Relaxed structures: NbZn3

In NbZn3, every Zn atom was replaced by Cu or Ir. Each began in the structure of NbZn3, and the atoms and the lattice relaxed within its symmetry.

NbZn3 (Pm-3m), relaxed in r2SCAN (VASP):
{"group": "Pm-3m", "cell": {"a": 3.908}, "sites": [["Nb", "1a", 0, 0, 0], ["Zn", "3c", 0, 0.5, 0.5]]}

NbIr3 (Pm-3m), relaxed in r2SCAN (VASP):
{"group": "Pm-3m", "cell": {"a": 3.912}, "sites": [["Ir", "3c", 0, 0.5, 0.5], ["Nb", "1a", 0, 0, 0]]}

NbCu3 (Pm-3m), held on the lattice of NbZn3, spin-polarized, relaxed in PBEsol (VASP):
{"group": "Pm-3m", "cell": {"a": 3.881}, "sites": [["Cu", "3c", 0, 0.5, 0.5], ["Nb", "1a", 0, 0, 0]]}
